Crystal record: Co2MnTl (Fm-3m)

This crystal was derived from Co2MnGa (Fm-3m) by replacing Ga by Tl.

VASP relaxed the cell in PBEsol, with PBE PAW potentials (Mn_pv, Co, Tl_d), a 500 eV cutoff, Gaussian smearing of 0.1 eV. That geometry also served for MS2 (GPAW). A copy was also relaxed with the machine-learned potential PET-OMat-S.

Computing times, on virtual CPUs of a shared server
Method | k-points | One run
PBEsol (VASP) | 11×11×11 | not given
MS2 (GPAW) | 11×11×11 | 2.7 min on 4 CPUs
PET-OMat-S | n/a | under 1 s on 1 CPU
One run is the wall time to compute the 4-atom cell from scratch, at fixed geometry with those k-points, plus any analysis of its bands, orbitals and charges, which differs between methods.

The formation energy's elemental references include antiferromagnetic fcc Mn. The Fermi velocity is from interpolated bands, which at times puts it 10 to 20% too low. The density of states is a broadened average over interpolated bands, and can be 20% or more from the value at the Fermi level itself. Bulk Co2MnTl was computed with parallel spins. At its relaxed geometry under PBEsol, one antiparallel start ends about 60 meV per magnetic atom higher, and no other order was tried.

data_Co2MnTl
_symmetry_space_group_name_H-M 'Fm-3m'
_symmetry_Int_Tables_number 225
_cell_length_a 5.96
_cell_length_b 5.96
_cell_length_c 5.96
_cell_angle_alpha 90
_cell_angle_beta 90
_cell_angle_gamma 90
loop_
_atom_site_label
_atom_site_fract_x
_atom_site_fract_y
_atom_site_fract_z
Mn1 0 0 0.5
Co1 0.25 0.25 0.25
Tl1 0 0 0

At 0 K, PET-OMat-S finds no imaginary vibration in a supercell of 32 atoms. In PBEsol it is unstable against its elements.

Formation energy (eV/atom): PBEsol gives 0.324, PET-OMat-S gives 0.322
Spin moment per atom (μB): PBEsol gives 1.15, MS2 gives 1.37
Volume per atom (Å³): PBEsol gives 13.23, PET-OMat-S gives 13.83
Bulk modulus (GPa): PET-OMat-S gives 123
Density of states at E_F (states/eV per atom): PBEsol gives 0.88, MS2 gives 0.91
Mean Fermi velocity (10⁵ m/s): PBEsol gives 2.4, MS2 gives 3.3

It has no band gap in PBEsol, and the states at the Fermi level are mainly Co d.